Relaxed structures: RhGe4

In RhGe4, one Ge atom in 24 (site 1 of 3) was replaced by Al, In or Pb. All runs used one cell of 30 atoms, in which the atoms and the lattice relaxed.

Al substituting for Ge (site 1 of 3) in RhGe4 (P3121), 1 in 24, relaxed in r2SCAN:
30
Lattice="6.1822 0 0 -3.0911 5.3997 -0.0101 0 -0.0296 15.6603" pbc="T T T"
Rh 2.118 3.693 -0.003
Ge 2.297 1.216 0.412
Ge -0.215 0.385 1.309
Ge -1.883 3.322 1.297
Ge 0.942 3.998 2.227
Rh 1.974 0.002 2.602
Ge 4.011 1.42 2.99
Ge 1.209 2.08 3.947
Ge 2.895 5.03 3.922
Ge -0.819 4.179 4.789
Rh 5.176 1.698 5.197
Ge 2.995 2.827 5.656
Al 0.338 -0.012 6.525
Ge 3.725 -0.012 6.525
Ge -0.096 2.548 7.384
Rh 2.085 3.677 7.843
Ge 2.272 1.196 8.251
Ge -0.196 0.345 9.118
Ge -1.882 3.295 9.093
Ge 0.92 3.955 10.05
Rh -1.117 5.373 10.438
Ge 4.033 1.377 10.813
Ge 1.208 2.053 11.743
Ge 2.876 4.99 11.731
Ge -0.794 4.159 12.628
Rh -0.973 1.682 13.043
Ge 2.98 2.767 13.455
Ge 0.435 -0.027 14.355
Ge 3.782 -0.027 14.355
Ge -0.111 2.578 15.245

Al substituting for Ge (site 1 of 3) in RhGe4 (P3121), 1 in 24, relaxed in PBEsol:
30
Lattice="6.145 0 0 -3.0725 5.3607 -0.0067 0 -0.0195 15.6117" pbc="T T T"
Rh 2.111 3.679 -0.001
Ge 2.309 1.214 0.432
Ge -0.247 0.44 1.302
Ge -1.885 3.32 1.297
Ge 0.915 3.952 2.201
Rh 1.945 0.004 2.597
Ge 3.965 1.425 3.007
Ge 1.186 2.04 3.94
Ge 2.842 4.938 3.912
Ge -0.786 4.145 4.762
Rh 5.149 1.673 5.187
Ge 2.967 2.785 5.653
Al 0.426 -0.008 6.505
Ge 3.74 -0.008 6.505
Ge -0.106 2.559 7.35
Rh 2.076 3.672 7.816
Ge 2.287 1.199 8.241
Ge -0.231 0.406 9.091
Ge -1.887 3.304 9.063
Ge 0.892 3.919 9.996
Rh -1.128 5.34 10.406
Ge 3.987 1.392 10.802
Ge 1.188 2.024 11.706
Ge 2.825 4.905 11.701
Ge -0.763 4.13 12.571
Rh -0.961 1.665 13.004
Ge 2.957 2.735 13.434
Ge 0.499 -0.018 14.311
Ge 3.786 -0.018 14.311
Ge -0.116 2.589 15.181

Al substituting for Ge (site 1 of 3) in RhGe4 (P3121), 1 in 24, relaxed in HSE06:
30
Lattice="6.1617 0 0 -3.0808 5.3815 -0.0093 0 -0.0273 15.5992" pbc="T T T"
Rh 2.108 3.676 -0.002
Ge 2.306 1.215 0.429
Ge -0.221 0.396 1.305
Ge -1.885 3.323 1.292
Ge 0.928 3.966 2.203
Rh 1.974 -0.001 2.591
Ge 3.987 1.428 2.997
Ge 1.199 2.053 3.932
Ge 2.878 4.992 3.904
Ge -0.801 4.153 4.748
Rh 5.158 1.688 5.179
Ge 2.98 2.793 5.65
Al 0.36 -0.011 6.5
Ge 3.718 -0.011 6.5
Ge -0.101 2.565 7.34
Rh 2.077 3.67 7.811
Ge 2.279 1.205 8.242
Ge -0.203 0.367 9.086
Ge -1.882 3.306 9.058
Ge 0.906 3.931 9.993
Rh -1.107 5.359 10.399
Ge 4.009 1.393 10.787
Ge 1.196 2.035 11.698
Ge 2.86 4.963 11.685
Ge -0.775 4.144 12.561
Rh -0.973 1.683 12.992
Ge 2.963 2.74 13.423
Ge 0.447 -0.025 14.299
Ge 3.782 -0.025 14.299
Ge -0.118 2.591 15.166

In substituting for Ge (site 1 of 3) in RhGe4 (P3121), 1 in 24, relaxed in r2SCAN:
30
Lattice="6.1976 0 0 -3.0988 5.4156 -0.0021 0 -0.006 15.7597" pbc="T T T"
Ge 2.297 1.214 0.398
Ge 5.975 0.387 1.296
Ge -1.901 3.329 1.294
Ge 0.937 4.012 2.212
Rh 1.968 0.001 2.588
Ge 4.003 1.425 3.001
Ge 1.181 2.069 3.942
Ge 2.872 5.026 3.91
Ge -0.715 4.131 4.711
Rh 5.141 1.717 5.206
Ge 2.943 2.794 5.684
In 0.622 -0.003 6.567
Ge 3.743 -0.003 6.567
Ge -0.156 2.616 7.447
Rh 2.042 3.693 7.925
Ge 2.384 1.28 8.42
Ge 5.971 0.384 9.221
Ge 4.28 3.341 9.189
Ge 0.904 3.985 10.13
Rh -1.131 5.41 10.543
Ge 4.036 1.398 10.919
Ge 1.198 2.082 11.837
Ge 2.876 5.024 11.836
Ge -0.802 4.196 12.733
Rh -0.983 1.713 13.14
Ge 2.978 2.796 13.549
Ge 0.431 -0.006 14.446
Ge 3.79 -0.006 14.446
Ge -0.121 2.608 15.341
Rh 2.116 3.692 15.75

In substituting for Ge (site 1 of 3) in RhGe4 (P3121), 1 in 24, relaxed in PBEsol:
30
Lattice="6.1594 0 0 -3.0797 5.3728 -0.0004 0 -0.0012 15.7078" pbc="T T T"
Ge 2.31 1.212 0.416
Ge 5.903 0.442 1.289
Ge -1.905 3.325 1.295
Ge 0.91 3.967 2.177
Rh 1.935 0.004 2.582
Ge 3.962 1.424 3.012
Ge 1.159 2.025 3.932
Ge 2.823 4.923 3.904
Ge -0.669 4.092 4.676
Rh 5.114 1.69 5.197
Ge 2.911 2.752 5.684
In 0.682 0 6.545
Ge 3.761 0 6.545
Ge -0.169 2.62 7.406
Rh 2.034 3.682 7.892
Ge 2.41 1.279 8.413
Ge -0.257 0.449 9.185
Ge 4.239 3.347 9.158
Ge 0.883 3.947 10.077
Rh -1.144 5.368 10.507
Ge 3.989 1.405 10.912
Ge 1.175 2.047 11.794
Ge 2.823 4.93 11.8
Ge -0.769 4.16 12.674
Rh 5.187 1.691 13.099
Ge 2.952 2.76 13.519
Ge 0.494 -0.001 14.399
Ge 3.794 -0.001 14.399
Ge -0.128 2.611 15.278
Rh 2.108 3.679 15.698

In substituting for Ge (site 1 of 3) in RhGe4 (P3121), 1 in 24, relaxed in HSE06:
30
Lattice="6.1743 0 0 -3.0872 5.4001 -0.0016 0 -0.0046 15.6956" pbc="T T T"
Ge 2.308 1.218 0.416
Ge 5.946 0.398 1.29
Ge -1.901 3.334 1.29
Ge 0.923 3.985 2.185
Rh 1.966 0 2.578
Ge 3.979 1.436 3.006
Ge 1.171 2.044 3.922
Ge 2.854 4.994 3.895
Ge -0.699 4.115 4.677
Rh 5.121 1.715 5.188
Ge 2.925 2.766 5.681
In 0.629 -0.002 6.54
Ge 3.744 -0.002 6.54
Ge -0.163 2.631 7.398
Rh 2.034 3.681 7.891
Ge 2.388 1.282 8.402
Ge 5.941 0.402 9.183
Ge -1.916 3.352 9.156
Ge 0.891 3.961 10.072
Rh -1.121 5.396 10.501
Ge 4.01 1.411 10.893
Ge 1.187 2.063 11.788
Ge 2.859 4.999 11.788
Ge -0.78 4.179 12.662
Rh 5.192 1.712 13.087
Ge 2.96 2.772 13.512
Ge 0.444 -0.004 14.388
Ge 3.788 -0.004 14.388
Ge -0.128 2.62 15.261
Rh 2.105 3.68 15.687

Pb substituting for Ge (site 1 of 3) in RhGe4 (P3121), 1 in 24, relaxed in r2SCAN:
30
Lattice="6.251 0 0 -3.1255 5.4141 -0.0019 0 -0.0055 15.7834" pbc="T T T"
Ge 2.324 1.206 0.386
Ge -0.221 0.388 1.278
Ge 4.319 3.328 1.285
Ge 0.923 4.013 2.178
Rh 1.98 0.006 2.585
Ge 4.023 1.433 3.011
Ge 1.178 2.076 3.906
Ge 2.868 5.029 3.872
Ge -0.641 4.128 4.683
Rh 5.181 1.748 5.209
Ge 2.932 2.749 5.667
Pb 0.682 -0.002 6.576
Ge 3.857 -0.002 6.576
Ge -0.193 2.661 7.484
Rh 2.056 3.662 7.942
Ge 2.484 1.282 8.468
Ge 4.303 3.333 9.245
Ge 5.993 0.381 9.279
Ge 0.897 3.976 10.14
Rh -1.146 5.404 10.566
Ge 4.048 1.397 10.973
Ge 1.194 2.081 11.866
Ge 2.905 5.022 11.873
Ge -0.801 4.204 12.765
Rh 5.248 1.72 13.168
Ge 2.994 2.79 13.568
Ge 0.425 -0.005 14.468
Ge 3.832 -0.005 14.468
Ge -0.131 2.614 15.366
Rh 2.122 3.684 15.766

Pb substituting for Ge (site 1 of 3) in RhGe4 (P3121), 1 in 24, relaxed in PBEsol:
30
Lattice="6.2086 0 0 -3.1043 5.3723 -0.0019 0 -0.0057 15.7298" pbc="T T T"
Ge 2.33 1.201 0.402
Ge 5.952 0.442 1.278
Ge 4.275 3.322 1.282
Ge 0.894 3.965 2.143
Rh 1.947 0.006 2.576
Ge 3.982 1.43 3.018
Ge 1.157 2.032 3.892
Ge 2.823 4.919 3.867
Ge -0.608 4.091 4.647
Rh 5.156 1.719 5.195
Ge 2.904 2.706 5.669
Pb 0.734 -0.002 6.554
Ge 3.864 -0.002 6.554
Ge -0.2 2.661 7.437
Rh 2.052 3.649 7.911
Ge 2.496 1.276 8.459
Ge 5.927 0.448 9.239
Ge 4.261 3.335 9.214
Ge 0.877 3.938 10.088
Rh -1.157 5.362 10.53
Ge 3.998 1.403 10.963
Ge 1.171 2.045 11.824
Ge 2.847 4.926 11.828
Ge -0.774 4.167 12.704
Rh 5.22 1.694 13.124
Ge 2.969 2.746 13.541
Ge 0.488 -0.005 14.419
Ge 3.833 -0.005 14.419
Ge -0.135 2.616 15.296
Rh 2.116 3.668 15.712

Pb substituting for Ge (site 1 of 3) in RhGe4 (P3121), 1 in 24, relaxed in HSE06:
30
Lattice="6.2273 0 0 -3.1136 5.3984 -0.002 0 -0.006 15.7164" pbc="T T T"
Ge 2.334 1.205 0.402
Ge -0.228 0.398 1.275
Ge 4.297 3.331 1.282
Ge 0.905 3.985 2.148
Rh 1.979 0.007 2.575
Ge 3.995 1.446 3.019
Ge 1.169 2.055 3.886
Ge 2.852 5.001 3.857
Ge -0.634 4.121 4.656
Rh 5.164 1.749 5.189
Ge 2.916 2.721 5.666
Pb 0.678 -0.002 6.548
Ge 3.859 -0.002 6.548
Ge -0.197 2.672 7.429
Rh 2.05 3.644 7.906
Ge 2.479 1.272 8.439
Ge 5.966 0.392 9.238
Ge 4.283 3.338 9.208
Ge 0.882 3.947 10.076
Rh -1.134 5.386 10.52
Ge 4.019 1.409 10.947
Ge 1.184 2.062 11.813
Ge 2.886 4.995 11.82
Ge -0.78 4.188 12.692
Rh 5.227 1.719 13.112
Ge 2.979 2.765 13.529
Ge 0.442 -0.005 14.407
Ge 3.834 -0.005 14.407
Ge -0.135 2.623 15.282
Rh 2.113 3.669 15.699
